Relaxed structures: Ge5Si3C6

In Ge5Si3C6, one Si atom in 9 (site 3 of 3) was replaced by Al or As. All runs used one cell of 42 atoms, in which the atoms and the lattice relaxed.

Ge5Si3C6 (Cm), relaxed in r2SCAN:
{"group": "Cm", "cell": {"a": 5.568, "b": 3.215, "c": 19.905, "beta": 95.42}, "sites": [["C", "2a", 0.0055, 0, 0.0183], ["C", "2a", 0.1423, 0, 0.4251], ["C", "2a", 0.1696, 0, 0.5058], ["C", "2a", 0.2176, 0.5, 0.1532], ["C", "2a", 0.2449, 0.5, 0.2343], ["C", "2a", 0.2938, 0, 0.8847], ["Ge", "2a", 0.039, 0, 0.1178], ["Ge", "2a", 0.0759, 0.5, 0.7263], ["Ge", "2a", 0.1158, 0.5, 0.8512], ["Ge", "2a", 0.3275, 0, 0.9848], ["Ge", "2a", 0.4632, 0, 0.3882], ["Si", "2a", 0.3471, 0.5, 0.538], ["Si", "2a", 0.3855, 0.5, 0.6558], ["Si", "2a", 0.4225, 0, 0.2667]]}

Al substituting for Si (site 3 of 3) in Ge5Si3C6 (Cm), 1 in 9, relaxed in r2SCAN:
42
Lattice="0 5.589 0.0003 -4.8402 -2.7945 0.0003 -1.6153 0.9326 19.8481" pbc="T T T"
C -3.227 0.006 0.342
C -4.836 2.792 0.343
C -1.619 2.792 0.342
Ge -3.227 0.008 2.334
Ge -4.834 2.791 2.334
Ge -1.621 2.791 2.334
C -4.855 0.924 3.035
C -1.6 0.923 3.035
C -3.227 3.743 3.035
C -4.915 0.889 4.621
C -1.539 0.889 4.621
C -3.227 3.812 4.621
Si -4.84 -0.931 5.255
Al -3.227 1.863 5.274
Si -1.614 4.658 5.255
Ge -4.84 -0.931 7.707
Ge -3.227 1.863 7.715
Ge -1.614 4.658 7.707
C -3.227 -0.001 8.478
C -4.841 2.795 8.478
C -1.613 2.795 8.478
C -3.227 -0.007 10.073
C -4.846 2.798 10.073
C -1.607 2.798 10.073
Si -4.838 0.933 10.681
Si -1.615 0.932 10.68
Si -3.227 3.723 10.681
Si -4.836 0.937 13.038
Si -1.618 0.934 13.038
Si -3.229 3.72 13.038
Ge -4.841 -0.929 14.415
Ge -3.226 1.863 14.426
Ge -1.616 4.657 14.415
Ge -4.843 -0.929 16.895
Ge -3.229 1.864 16.899
Ge -1.617 4.659 16.895
C -3.23 0.001 17.548
C -4.844 2.796 17.54
C -1.616 2.796 17.548
Ge -3.23 0.001 19.549
Ge -4.843 2.796 19.539
Ge -1.616 2.796 19.549

Al substituting for Si (site 3 of 3) in Ge5Si3C6 (Cm), 1 in 9, relaxed in PBEsol:
42
Lattice="0 5.5636 -0.0001 -4.8182 -2.7818 -0.0001 -1.6054 0.9269 19.8983" pbc="T T T"
C -3.212 0.006 0.357
C -4.813 2.779 0.357
C -1.611 2.779 0.357
Ge -3.212 0.009 2.341
Ge -4.81 2.777 2.341
Ge -1.614 2.777 2.341
C -4.832 0.919 3.057
C -1.592 0.919 3.057
C -3.212 3.725 3.057
C -4.894 0.884 4.621
C -1.53 0.884 4.621
C -3.212 3.796 4.621
Si -4.818 -0.927 5.268
Al -3.212 1.855 5.291
Si -1.606 4.636 5.268
Ge -4.818 -0.927 7.715
Ge -3.212 1.854 7.727
Ge -1.606 4.636 7.715
C -3.212 -0.001 8.496
C -4.819 2.782 8.496
C -1.605 2.782 8.496
C -3.212 -0.007 10.07
C -4.824 2.785 10.069
C -1.6 2.785 10.07
Si -4.816 0.929 10.694
Si -1.608 0.929 10.694
Si -3.212 3.706 10.694
Si -4.813 0.933 13.042
Si -1.609 0.929 13.042
Si -3.214 3.702 13.042
Ge -4.818 -0.925 14.471
Ge -3.21 1.853 14.482
Ge -1.608 4.635 14.471
Ge -4.817 -0.927 16.953
Ge -3.21 1.853 16.957
Ge -1.606 4.635 16.953
C -3.211 -0.001 17.612
C -4.818 2.781 17.603
C -1.605 2.781 17.612
Ge -3.211 -0.001 19.606
Ge -4.817 2.781 19.594
Ge -1.605 2.781 19.606

As substituting for Si (site 3 of 3) in Ge5Si3C6 (Cm), 1 in 9, relaxed in r2SCAN:
42
Lattice="0.0004 5.6024 -0.0038 -4.8516 -2.8016 -0.0038 -1.5937 0.9201 19.769" pbc="T T T"
C -4.84 2.794 0.349
C -3.226 -0.002 0.353
C -1.612 2.795 0.353
Ge -3.228 0.008 2.322
Ge -4.835 2.791 2.318
Ge -1.621 2.792 2.322
C -4.859 0.923 3.014
C -1.599 0.923 3.018
C -3.229 3.747 3.014
C -4.958 0.867 4.583
C -1.503 0.868 4.588
C -3.23 3.86 4.583
Si -4.849 -0.936 5.255
As -3.231 1.866 5.29
Si -1.614 4.667 5.255
Ge -4.849 -0.935 7.662
Ge -1.615 4.667 7.662
Ge -3.232 1.866 7.755
C -3.233 -0.012 8.406
C -4.86 2.806 8.402
C -1.606 2.806 8.406
C -3.234 -0.001 10.006
C -4.852 2.801 10.002
C -1.616 2.802 10.006
Si -4.853 0.933 10.654
Si -1.617 0.933 10.658
Si -3.235 3.736 10.654
Si -4.837 0.927 12.98
Si -1.605 0.926 12.983
Si -3.222 3.726 12.98
Ge -4.839 -0.941 14.348
Ge -3.22 1.859 14.35
Ge -1.605 4.661 14.348
Ge -4.816 -0.954 16.818
Ge -3.198 1.846 16.819
Ge -1.582 4.648 16.818
C -3.2 -0.02 17.485
C -4.817 2.781 17.476
C -1.582 2.781 17.485
Ge -3.202 -0.019 19.465
Ge -4.819 2.782 19.454
Ge -1.585 2.782 19.465

As substituting for Si (site 3 of 3) in Ge5Si3C6 (Cm), 1 in 9, relaxed in PBEsol:
42
Lattice="0 5.5714 -0.0009 -4.825 -2.7857 -0.0009 -1.6026 0.9253 19.8421" pbc="T T T"
C -3.215 0.001 0.372
C -4.821 2.783 0.371
C -1.608 2.783 0.372
Ge -3.215 0.009 2.337
Ge -4.815 2.78 2.336
Ge -1.615 2.78 2.337
C -4.832 0.923 3.04
C -1.598 0.923 3.041
C -3.215 3.723 3.04
C -4.914 0.876 4.597
C -1.517 0.876 4.598
C -3.216 3.818 4.597
Si -4.824 -0.929 5.277
As -3.216 1.857 5.314
Si -1.608 4.642 5.277
Ge -4.825 -0.929 7.683
Ge -1.608 4.643 7.683
Ge -3.216 1.857 7.781
C -3.216 -0.013 8.434
C -4.836 2.792 8.433
C -1.597 2.792 8.434
C -3.217 -0.001 10.016
C -4.826 2.787 10.015
C -1.608 2.787 10.016
Si -4.826 0.929 10.674
Si -1.608 0.928 10.675
Si -3.217 3.715 10.674
Si -4.82 0.929 12.996
Si -1.605 0.927 12.997
Si -3.215 3.71 12.996
Ge -4.822 -0.929 14.427
Ge -3.212 1.854 14.43
Ge -1.607 4.64 14.427
Ge -4.816 -0.933 16.904
Ge -3.207 1.852 16.905
Ge -1.6 4.637 16.904
C -3.208 -0.005 17.572
C -4.817 2.781 17.567
C -1.6 2.781 17.572
Ge -3.209 -0.005 19.548
Ge -4.817 2.781 19.543
Ge -1.6 2.781 19.548
